Relaxed structures: Hf3MoN3

Hydrostatic pressure was applied to Hf3MoN3. The atoms and the lattice relaxed at each pressure.

Hf3MoN3 (R3m), unstable to distortion according to a learned potential, relaxed in PBEsol (VASP):
{"group": "R3m", "cell": {"a": 3.108, "c": 31.279}, "sites": [["Hf", "3a", 0, 0, 0.2071], ["Hf", "3a", 0, 0, 0.375], ["Hf", "3a", 0, 0, 0.7905], ["Mo", "3a", 0, 0, 0.6281], ["N", "3a", 0, 0, 0.5004], ["N", "3a", 0, 0, 0.9149], ["N", "3a", 0, 0, 0.9991]]}

Hf3MoN3 (R3m), at 1.5 GPa, relaxed in r2SCAN (VASP):
{"group": "R3m", "cell": {"a": 3.121, "c": 31.458}, "sites": [["Hf", "3a", 0, 0, 0.2101], ["Hf", "3a", 0, 0, 0.6245], ["Hf", "3a", 0, 0, 0.7929], ["Mo", "3a", 0, 0, 0.3721], ["N", "3a", 0, 0, 0.0003], ["N", "3a", 0, 0, 0.0861], ["N", "3a", 0, 0, 0.499]]}

Hf3MoN3 (R3m), at 1.5 GPa, relaxed in PBEsol (VASP):
{"group": "R3m", "cell": {"a": 3.101, "c": 31.224}, "sites": [["Hf", "3a", 0, 0, 0.2096], ["Hf", "3a", 0, 0, 0.6249], ["Hf", "3a", 0, 0, 0.7929], ["Mo", "3a", 0, 0, 0.3722], ["N", "3a", 0, 0, 0.0009], ["N", "3a", 0, 0, 0.0849], ["N", "3a", 0, 0, 0.4997]]}

Hf3MoN3 (R3m), at 3 GPa, relaxed in r2SCAN (VASP):
{"group": "R3m", "cell": {"a": 3.114, "c": 31.396}, "sites": [["Hf", "3a", 0, 0, 0.2101], ["Hf", "3a", 0, 0, 0.6243], ["Hf", "3a", 0, 0, 0.793], ["Mo", "3a", 0, 0, 0.3723], ["N", "3a", 0, 0, 0.0004], ["N", "3a", 0, 0, 0.0858], ["N", "3a", 0, 0, 0.4991]]}

Hf3MoN3 (R3m), at 3 GPa, relaxed in PBEsol (VASP):
{"group": "R3m", "cell": {"a": 3.093, "c": 31.172}, "sites": [["Hf", "3a", 0, 0, 0.207], ["Hf", "3a", 0, 0, 0.3753], ["Hf", "3a", 0, 0, 0.7904], ["Mo", "3a", 0, 0, 0.6276], ["N", "3a", 0, 0, 0.5003], ["N", "3a", 0, 0, 0.9152], ["N", "3a", 0, 0, 0.9991]]}

Hf3MoN3 (R3m), at 6 GPa, relaxed in r2SCAN (VASP):
{"group": "R3m", "cell": {"a": 3.1, "c": 31.277}, "sites": [["Hf", "3a", 0, 0, 0.2069], ["Hf", "3a", 0, 0, 0.376], ["Hf", "3a", 0, 0, 0.7899], ["Mo", "3a", 0, 0, 0.6272], ["N", "3a", 0, 0, 0.5008], ["N", "3a", 0, 0, 0.9146], ["N", "3a", 0, 0, 0.9997]]}

Hf3MoN3 (R3m), at 6 GPa, relaxed in PBEsol (VASP):
{"group": "R3m", "cell": {"a": 3.079, "c": 31.065}, "sites": [["Hf", "3a", 0, 0, 0.2069], ["Hf", "3a", 0, 0, 0.3756], ["Hf", "3a", 0, 0, 0.7903], ["Mo", "3a", 0, 0, 0.627], ["N", "3a", 0, 0, 0.5002], ["N", "3a", 0, 0, 0.9157], ["N", "3a", 0, 0, 0.9992]]}
